Relaxed structures: InAlB2P4

In InAlB2P4, every P atom was replaced by N, As or Sb. Each began in the structure of InAlB2P4, and the atoms and the lattice relaxed within its symmetry.

InAlB2P4 (Pmm2), relaxed in PBEsol (our DFT code):
{"group": "Pmm2", "cell": {"a": 3.513, "b": 7.03, "c": 5.371}, "sites": [["Al", "1a", 0, 0, 0.0009], ["B", "2h", 0.5, 0.2455, 0.4998], ["In", "1b", 0, 0.5, 0.0004], ["P", "1c", 0.5, 0, 0.714], ["P", "1d", 0.5, 0.5, 0.6806], ["P", "2g", 0, 0.2367, 0.3023]]}

InAlB2P4 (Pmm2), relaxed in r2SCAN+SOC (our DFT code):
{"group": "Pmm2", "cell": {"a": 3.536, "b": 7.08, "c": 5.381}, "sites": [["Al", "1a", 0, 0, 0.0014], ["B", "2h", 0.5, 0.2454, 0.4997], ["In", "1b", 0, 0.5, 0.0001], ["P", "1c", 0.5, 0, 0.7169], ["P", "1d", 0.5, 0.5, 0.6821], ["P", "2g", 0, 0.2367, 0.3001]]}

InAlB2P4 (Pmm2), relaxed in AM05 (SIESTA):
{"group": "Pmm2", "cell": {"a": 3.537, "b": 7.082, "c": 5.386}, "sites": [["Al", "1a", 0, 0, 0.0008], ["B", "2h", 0.5, 0.2453, 0.4998], ["In", "1b", 0, 0.5, 0.0006], ["P", "1c", 0.5, 0, 0.715], ["P", "1d", 0.5, 0.5, 0.6813], ["P", "2g", 0, 0.2365, 0.3014]]}

InAlB2N4 (Pmm2), relaxed in PBEsol (our DFT code):
{"group": "Pmm2", "cell": {"a": 2.855, "b": 5.756, "c": 4.362}, "sites": [["Al", "1a", 0, 0, 0.0049], ["B", "2h", 0.5, 0.2445, 0.499], ["In", "1b", 0, 0.5, 0.9993], ["N", "1c", 0.5, 0, 0.7249], ["N", "1d", 0.5, 0.5, 0.6544], ["N", "2g", 0, 0.2275, 0.3093]]}

InAlB2N4 (Pmm2), relaxed in r2SCAN+SOC (our DFT code):
{"group": "Pmm2", "cell": {"a": 2.862, "b": 5.782, "c": 4.356}, "sites": [["Al", "1a", 0, 0, 0.0057], ["B", "2h", 0.5, 0.2451, 0.4985], ["In", "1b", 0, 0.5, 0.9991], ["N", "1c", 0.5, 0, 0.7288], ["N", "1d", 0.5, 0.5, 0.6546], ["N", "2g", 0, 0.2273, 0.3075]]}

InAlB2N4 (Pmm2), relaxed in AM05 (SIESTA):
{"group": "Pmm2", "cell": {"a": 2.867, "b": 5.779, "c": 4.367}, "sites": [["Al", "1a", 0, 0, 0.0047], ["B", "2h", 0.5, 0.2438, 0.4991], ["In", "1b", 0, 0.5, 0.9996], ["N", "1c", 0.5, 0, 0.7246], ["N", "1d", 0.5, 0.5, 0.6542], ["N", "2g", 0, 0.2272, 0.3093]]}

InAlB2As4 (Pmm2), relaxed in PBEsol (our DFT code):
{"group": "Pmm2", "cell": {"a": 3.684, "b": 7.375, "c": 5.577}, "sites": [["Al", "1a", 0, 0, 0.0003], ["As", "1c", 0.5, 0, 0.7172], ["As", "1d", 0.5, 0.5, 0.6854], ["As", "2g", 0, 0.2371, 0.2983], ["B", "2h", 0.5, 0.2454, 0.4999], ["In", "1b", 0, 0.5, 0.0008]]}

InAlB2As4 (Pmm2), relaxed in r2SCAN+SOC (our DFT code):
{"group": "Pmm2", "cell": {"a": 3.705, "b": 7.419, "c": 5.584}, "sites": [["Al", "1a", 0, 0, 0.0008], ["As", "1c", 0.5, 0, 0.7201], ["As", "1d", 0.5, 0.5, 0.6867], ["As", "2g", 0, 0.2372, 0.2962], ["B", "2h", 0.5, 0.2453, 0.4998], ["In", "1b", 0, 0.5, 0.0005]]}

InAlB2As4 (Pmm2), relaxed in AM05 (SIESTA):
{"group": "Pmm2", "cell": {"a": 3.719, "b": 7.448, "c": 5.608}, "sites": [["Al", "1a", 0, 0, 0.0005], ["As", "1c", 0.5, 0, 0.7185], ["As", "1d", 0.5, 0.5, 0.6861], ["As", "2g", 0, 0.2372, 0.2972], ["B", "2h", 0.5, 0.2452, 0.4999], ["In", "1b", 0, 0.5, 0.0008]]}

InAlB2Sb4 (Pmm2), relaxed in PBEsol (our DFT code):
{"group": "Pmm2", "cell": {"a": 4.011, "b": 8.041, "c": 6.012}, "sites": [["Al", "1a", 0, 0, 0.9998], ["B", "2h", 0.5, 0.2452, 0.5001], ["In", "1b", 0, 0.5, 0.0015], ["Sb", "1c", 0.5, 0, 0.7182], ["Sb", "1d", 0.5, 0.5, 0.6916], ["Sb", "2g", 0, 0.2394, 0.2944]]}

InAlB2Sb4 (Pmm2), relaxed in r2SCAN+SOC (our DFT code):
{"group": "Pmm2", "cell": {"a": 4.044, "b": 8.1, "c": 6.031}, "sites": [["Al", "1a", 0, 0, 0.0002], ["B", "2h", 0.5, 0.245, 0.5], ["In", "1b", 0, 0.5, 0.0009], ["Sb", "1c", 0.5, 0, 0.7208], ["Sb", "1d", 0.5, 0.5, 0.6934], ["Sb", "2g", 0, 0.2395, 0.2924]]}

InAlB2Sb4 (Pmm2), relaxed in AM05 (SIESTA):
{"group": "Pmm2", "cell": {"a": 4.047, "b": 8.114, "c": 6.045}, "sites": [["Al", "1a", 0, 0, 0.9999], ["B", "2h", 0.5, 0.245, 0.5001], ["In", "1b", 0, 0.5, 0.0014], ["Sb", "1c", 0.5, 0, 0.7197], ["Sb", "1d", 0.5, 0.5, 0.6924], ["Sb", "2g", 0, 0.2394, 0.2932]]}

InAlB2As4 (Pmm2), held on the lattice of InAlB2P4, relaxed in r2SCAN (our DFT code):
{"group": "Pmm2", "cell": {"a": 3.536, "b": 7.081, "c": 5.382}, "sites": [["Al", "1a", 0, 0, 0.9998], ["As", "1c", 0.5, 0, 0.7184], ["As", "1d", 0.5, 0.5, 0.6831], ["As", "2g", 0, 0.2358, 0.2987], ["B", "2h", 0.5, 0.2445, 0.4999], ["In", "1b", 0, 0.5, 0.0015]]}

InAlB2As4 (Pmm2), held on the lattice of InAlB2P4, relaxed in PBEsol (our DFT code):
{"group": "Pmm2", "cell": {"a": 3.513, "b": 7.03, "c": 5.371}, "sites": [["Al", "1a", 0, 0, 0.9992], ["As", "1c", 0.5, 0, 0.716], ["As", "1d", 0.5, 0.5, 0.6815], ["As", "2g", 0, 0.2355, 0.3006], ["B", "2h", 0.5, 0.2446, 0.5], ["In", "1b", 0, 0.5, 0.0022]]}

InAlB2As4 (Pmm2), held on the lattice of InAlB2P4, relaxed in r2SCAN+SOC (our DFT code):
{"group": "Pmm2", "cell": {"a": 3.536, "b": 7.08, "c": 5.38}, "sites": [["Al", "1a", 0, 0, 0.9998], ["As", "1c", 0.5, 0, 0.7183], ["As", "1d", 0.5, 0.5, 0.6832], ["As", "2g", 0, 0.2358, 0.2987], ["B", "2h", 0.5, 0.2445, 0.4999], ["In", "1b", 0, 0.5, 0.0014]]}

InAlB2As4 (Pmm2), held on the lattice of InAlB2P4, relaxed in AM05 (SIESTA):
{"group": "Pmm2", "cell": {"a": 3.537, "b": 7.082, "c": 5.386}, "sites": [["Al", "1a", 0, 0, 0.9994], ["As", "1c", 0.5, 0, 0.7167], ["As", "1d", 0.5, 0.5, 0.6819], ["As", "2g", 0, 0.2355, 0.3001], ["B", "2h", 0.5, 0.2446, 0.5], ["In", "1b", 0, 0.5, 0.0019]]}
